Relaxed structures: Ba2ErSbO6

In Ba2ErSbO6, every Sb atom was replaced by P, Ta or Bi. Each began in the structure of Ba2ErSbO6, and the atoms and the lattice relaxed within its symmetry.

Ba2ErSbO6 (Fm-3m), spin-polarized, relaxed in PBEsol (our DFT code):
{"group": "Fm-3m", "cell": {"a": 8.379}, "sites": [["Ba", "8c", 0.25, 0.25, 0.25], ["Er", "4a", 0, 0, 0], ["O", "24e", 0, 0, 0.2618], ["Sb", "4b", 0, 0, 0.5]]}

Ba2ErSbO6 (Fm-3m), spin-polarized, relaxed in LDA+U (VASP):
{"group": "Fm-3m", "cell": {"a": 8.307}, "sites": [["Ba", "8c", 0.25, 0.25, 0.25], ["Er", "4a", 0, 0, 0], ["O", "24e", 0, 0, 0.2614], ["Sb", "4b", 0, 0, 0.5]]}

Ba2ErSbO6 (Fm-3m), spin-polarized, relaxed in r2SCAN (VASP):
{"group": "Fm-3m", "cell": {"a": 8.414}, "sites": [["Ba", "8c", 0.25, 0.25, 0.25], ["Er", "4a", 0, 0, 0], ["O", "24e", 0, 0, 0.2631], ["Sb", "4b", 0, 0, 0.5]]}

Ba2ErPO6 (Fm-3m), spin-polarized, relaxed in LDA+U (VASP):
{"group": "Fm-3m", "cell": {"a": 7.891}, "sites": [["Ba", "8c", 0.25, 0.25, 0.25], ["Er", "4a", 0, 0, 0], ["O", "24e", 0, 0, 0.2796], ["P", "4b", 0, 0, 0.5]]}

Ba2ErPO6 (Fm-3m), spin-polarized, relaxed in r2SCAN (VASP):
{"group": "Fm-3m", "cell": {"a": 7.996}, "sites": [["Ba", "8c", 0.25, 0.25, 0.25], ["Er", "4a", 0, 0, 0], ["O", "24e", 0, 0, 0.281], ["P", "4b", 0, 0, 0.5]]}

Ba2ErTaO6 (Fm-3m), spin-polarized, relaxed in PBEsol (our DFT code):
{"group": "Fm-3m", "cell": {"a": 8.387}, "sites": [["Ba", "8c", 0.25, 0.25, 0.25], ["Er", "4a", 0, 0, 0], ["O", "24e", 0, 0, 0.2629], ["Ta", "4b", 0, 0, 0.5]]}

Ba2ErTaO6 (Fm-3m), spin-polarized, relaxed in LDA+U (VASP):
{"group": "Fm-3m", "cell": {"a": 8.323}, "sites": [["Ba", "8c", 0.25, 0.25, 0.25], ["Er", "4a", 0, 0, 0], ["O", "24e", 0, 0, 0.2622], ["Ta", "4b", 0, 0, 0.5]]}

Ba2ErTaO6 (Fm-3m), spin-polarized, relaxed in r2SCAN (VASP):
{"group": "Fm-3m", "cell": {"a": 8.437}, "sites": [["Ba", "8c", 0.25, 0.25, 0.25], ["Er", "4a", 0, 0, 0], ["O", "24e", 0, 0, 0.2634], ["Ta", "4b", 0, 0, 0.5]]}

Ba2ErBiO6 (Fm-3m), spin-polarized, unstable to distortion according to a learned potential, relaxed in LDA+U (VASP):
{"group": "Fm-3m", "cell": {"a": 8.467}, "sites": [["Ba", "8c", 0.25, 0.25, 0.25], ["Bi", "4b", 0, 0, 0.5], ["Er", "4a", 0, 0, 0], ["O", "24e", 0, 0, 0.2549]]}

Ba2ErBiO6 (Fm-3m), spin-polarized, unstable to distortion according to a learned potential, relaxed in r2SCAN (VASP):
{"group": "Fm-3m", "cell": {"a": 8.589}, "sites": [["Ba", "8c", 0.25, 0.25, 0.25], ["Bi", "4b", 0, 0, 0.5], ["Er", "4a", 0, 0, 0], ["O", "24e", 0, 0, 0.2539]]}

Ba2ErBiO6 (Fm-3m), held on the lattice of Ba2ErSbO6, spin-polarized, relaxed in PBEsol (our DFT code):
{"group": "Fm-3m", "cell": {"a": 8.379}, "sites": [["Ba", "8c", 0.25, 0.25, 0.25], ["Bi", "4b", 0, 0, 0.5], ["Er", "4a", 0, 0, 0], ["O", "24e", 0, 0, 0.2534]]}

Ba2ErBiO6 (Fm-3m), held on the lattice of Ba2ErSbO6, spin-polarized, relaxed in LDA+U (VASP):
{"group": "Fm-3m", "cell": {"a": 8.307}, "sites": [["Ba", "8c", 0.25, 0.25, 0.25], ["Bi", "4b", 0, 0, 0.5], ["Er", "4a", 0, 0, 0], ["O", "24e", 0, 0, 0.2544]]}

Ba2ErBiO6 (Fm-3m), held on the lattice of Ba2ErSbO6, spin-polarized, relaxed in r2SCAN (VASP):
{"group": "Fm-3m", "cell": {"a": 8.422}, "sites": [["Ba", "8c", 0.25, 0.25, 0.25], ["Bi", "4b", 0, 0, 0.5], ["Er", "4a", 0, 0, 0], ["O", "24e", 0, 0, 0.2537]]}
